Computed properties of In2Al5Sb7 (I-4m2)

In2Al5Sb7 was modelled from In2Al5As7 (I-4m2; itself made from AlAs by substitution) by replacing As by Sb.

The geometry is from PBEsol (VASP, 450 eV cutoff) under symmetry constraints. Single-point runs followed with the hybrid HSE06 (VASP) and SCAN (VASP). Values from the machine-learned potential SevenNet-l3i5 follow a separate relaxation.

Computing times, on virtual CPUs of a shared server
Method | k-points | One run
PBEsol (VASP) | 6×6×6 | 3.3 min on 2 CPUs
SCAN (VASP) | 6×6×6 | 14 min on 8 CPUs
HSE06 (VASP) | 3×3×3 | 6.4 min on 12 CPUs
SevenNet-l3i5 | n/a | under 1 s on 1 CPU
One run is the wall time to compute the 14-atom cell from scratch, at fixed geometry with those k-points, plus any analysis of its bands, orbitals and charges, which differs between methods.

The HSE06 k-mesh misses a band edge, which was reached by a step of 0.30 eV along the PBEsol bands.

The crystal is tetragonal, I-4m2 (No. 119), with a = 4.435 Å, c = 43.783 Å. Its sites are Al 4e (0, 0, 0.2846), 4e (0, 0, 0.1462), 2a (0, 0, 0); Sb 4f (0, 1/2, 0.1808), 4f (1/2, 0, 0.1120), 4f (0, 1/2, 0.0342), 2d (1/2, 0, 1/4); In 4e (0, 0, 0.4269). Al has 4 Sb at 2.68 to 2.69 Å; In has 4 Sb at 2.80 Å.

Property | Method and value
Band gap (eV) | PBEsol gives 0.83, HSE06 gives 1.65, SCAN gives 1.08
Formation energy (eV/atom) | PBEsol gives −0.092, SevenNet-l3i5 gives −0.152
Volume per atom (Å³) | PBEsol gives 30.76, SevenNet-l3i5 gives 31.97
Bulk modulus (GPa) | SevenNet-l3i5 gives 42
Harmonic-mean electron mass (m_e) | PBEsol gives 0.061
Harmonic-mean hole mass (m_e) | PBEsol gives 0.13

In PBEsol the gap is direct; the valence edge is mainly Sb p; the conduction edge is mainly Sb s, Al s and In s.

At 0 K, SevenNet-l3i5 finds no imaginary vibration in a supercell of 56 atoms.